Relaxed structures: MgHgSe2

In MgHgSe2, every Se atom was replaced by O or Te. Each began in the structure of MgHgSe2, and the atoms and the lattice relaxed within its symmetry.

MgHgSe2 (P3m1), relaxed in r2SCAN+D4 (VASP):
{"group": "P3m1", "cell": {"a": 4.285, "c": 6.947}, "sites": [["Hg", "1c", "2/3", "1/3", 0.007], ["Mg", "1a", 0, 0, 0.4958], ["Se", "1a", 0, 0, 0.8667], ["Se", "1c", "2/3", "1/3", 0.3911]]}

MgHgSe2 (P3m1), relaxed in WC (SIESTA):
{"group": "P3m1", "cell": {"a": 4.337, "c": 6.953}, "sites": [["Hg", "1c", "2/3", "1/3", 0.0047], ["Mg", "1a", 0, 0, 0.4951], ["Se", "1a", 0, 0, 0.8705], ["Se", "1c", "2/3", "1/3", 0.3903]]}

MgHgO2 (P3m1), relaxed in PBEsol (Quantum ESPRESSO):
{"group": "P3m1", "cell": {"a": 3.367, "c": 5.823}, "sites": [["Hg", "1c", "2/3", "1/3", 0.0261], ["Mg", "1a", 0, 0, 0.4986], ["O", "1a", 0, 0, 0.8321], ["O", "1c", "2/3", "1/3", 0.4038]]}

MgHgO2 (P3m1), relaxed in r2SCAN+D4 (VASP):
{"group": "P3m1", "cell": {"a": 3.354, "c": 5.869}, "sites": [["Hg", "1c", "2/3", "1/3", 0.0276], ["Mg", "1a", 0, 0, 0.5004], ["O", "1a", 0, 0, 0.8278], ["O", "1c", "2/3", "1/3", 0.4048]]}

MgHgTe2 (P3m1), relaxed in PBE (VASP):
{"group": "P3m1", "cell": {"a": 4.662, "c": 7.582}, "sites": [["Hg", "1c", "2/3", "1/3", 0.0046], ["Mg", "1a", 0, 0, 0.4982], ["Te", "1a", 0, 0, 0.8727], ["Te", "1c", "2/3", "1/3", 0.3851]]}

MgHgTe2 (P3m1), relaxed in r2SCAN+D4 (VASP):
{"group": "P3m1", "cell": {"a": 4.597, "c": 7.484}, "sites": [["Hg", "1c", "2/3", "1/3", 0.0052], ["Mg", "1a", 0, 0, 0.498], ["Te", "1a", 0, 0, 0.8725], ["Te", "1c", "2/3", "1/3", 0.3849]]}

MgHgTe2 (P3m1), relaxed in WC (SIESTA):
{"group": "P3m1", "cell": {"a": 4.632, "c": 7.5}, "sites": [["Hg", "1c", "2/3", "1/3", 0.0034], ["Mg", "1a", 0, 0, 0.4986], ["Te", "1a", 0, 0, 0.8752], ["Te", "1c", "2/3", "1/3", 0.3834]]}
